Relaxed structures: ZrHfO4

In ZrHfO4 at 6 GPa, every Hf atom was replaced by Ge or Nb. Each began in the structure of ZrHfO4, and the atoms and the lattice relaxed at 6 GPa within its symmetry.

ZrNbO4 (P21/m), at 6 GPa, relaxed in r2SCAN (VASP):
{"group": "P2_1/m", "cell": {"a": 6.137, "b": 3.54, "c": 6.268, "beta": 110.24}, "sites": [["Nb", "2e", 0.0095, 0.75, 0.7571], ["O", "2e", 0.0841, 0.25, 0.6427], ["O", "2e", 0.1431, 0.75, 0.0988], ["O", "2e", 0.3461, 0.25, 0.3959], ["O", "2e", 0.394, 0.75, 0.8528], ["Zr", "2e", 0.4996, 0.25, 0.7466]]}

ZrNbO4 (P21/m), at 6 GPa, relaxed in PBEsol (VASP) (doubtful: the result may have an error that comes from the set-up or the analysis):
{"group": "P2_1/m", "cell": {"a": 6.059, "b": 3.522, "c": 6.227, "beta": 109.9}, "sites": [["Nb", "2e", 0.0102, 0.75, 0.758], ["O", "2e", 0.0837, 0.25, 0.6359], ["O", "2e", 0.1394, 0.75, 0.1031], ["O", "2e", 0.3492, 0.25, 0.3929], ["O", "2e", 0.391, 0.75, 0.8571], ["Zr", "2e", 0.4978, 0.25, 0.7452]]}
